Relaxed structures: ZrSnS4

Films of ZrSnS4 with (110) faces were cut to different thicknesses. Each has the bulk's composition, and bare surfaces. Indices refer to the conventional cell of the ordered crystal (Imma). On the cubic axes of the simpler crystal in which Zr and Sn aren't told apart, (110) is of the type {100}. The in-plane lattice was held at the bulk's, and all atoms relaxed.

ZrSnS4 (Imma), relaxed in LDA (VASP):
{"group": "Imma", "cell": {"a": 7.196, "b": 7.217, "c": 10.336}, "sites": [["S", "8h", 0, 0.0031, 0.2471], ["S", "8i", 0.2481, 0.25, 0.5003], ["Sn", "4b", 0, 0, 0.5], ["Zr", "4c", 0.25, 0.25, 0.25]]}

The (110) surface of ZrSnS4 (Imma), 5.1 Å film, relaxed in LDA (VASP):
12
Lattice="7.2576 0.0006 0 -0.1035 7.2569 0 0 0 15.5796" pbc="T T F"
S 5.618 1.836 6.306
S 1.65 5.338 6.268
S 1.642 1.731 6.411
S 5.302 5.52 6.567
Sn 7.11 3.823 6.811
Zr -0.061 7.001 6.799
Zr 2.018 1.748 8.781
Sn 5.195 1.88 8.769
S 3.473 3.664 9.013
S 0.054 0.121 9.168
S 3.705 0.061 9.312
S 7.16 3.401 9.273

The (110) surface of ZrSnS4 (Imma), 7.6 Å film, relaxed in LDA (VASP):
18
Lattice="7.2576 0.0006 0 -0.1035 7.2569 0 0 0 18.1277" pbc="T T F"
S 1.406 5.208 6.109
S 5.543 1.857 6.442
S 5.17 5.852 6.398
S 1.735 1.692 6.596
Zr 0.023 7.154 6.717
Sn 6.694 4.017 6.759
S 3.527 3.648 8.97
S 3.563 7.238 8.972
Zr 1.772 1.798 9.064
Sn 5.401 1.798 9.064
S 7.135 3.615 9.155
S -0.086 7.205 9.158
Zr 3.418 3.699 11.41
Sn 4.005 6.836 11.368
S 1.809 1.904 11.532
S 5.259 1.74 11.686
S 5.529 5.001 11.73
S 2.035 5.645 12.019

The (110) surface of ZrSnS4 (Imma), 10.2 Å film, relaxed in LDA (VASP):
24
Lattice="7.2576 0.0006 0 -0.1035 7.2569 0 0 0 20.6757" pbc="T T F"
S 1.364 5.149 6.053
S 1.841 1.635 6.498
S 5.593 1.848 6.45
S 5.157 5.869 6.493
Zr 0.055 7.142 6.682
Sn 6.667 4.032 6.846
Zr 1.953 1.847 8.901
Sn 5.472 1.661 9.073
S 3.687 3.578 9.15
S 0.053 7.187 9.093
S 3.575 7.158 9.075
S -0.033 3.513 9.197
S 1.803 1.667 11.526
S 1.814 5.387 11.478
S 5.479 1.728 11.601
S 5.4 5.249 11.583
Sn 3.642 7.166 11.603
Zr 3.509 3.426 11.775
Sn 1.288 5.938 13.83
Zr 5.445 5.248 13.994
S 6.791 0.165 14.183
S 3.72 3.54 14.178
S 3.456 7.043 14.226
S 0.199 3.967 14.623
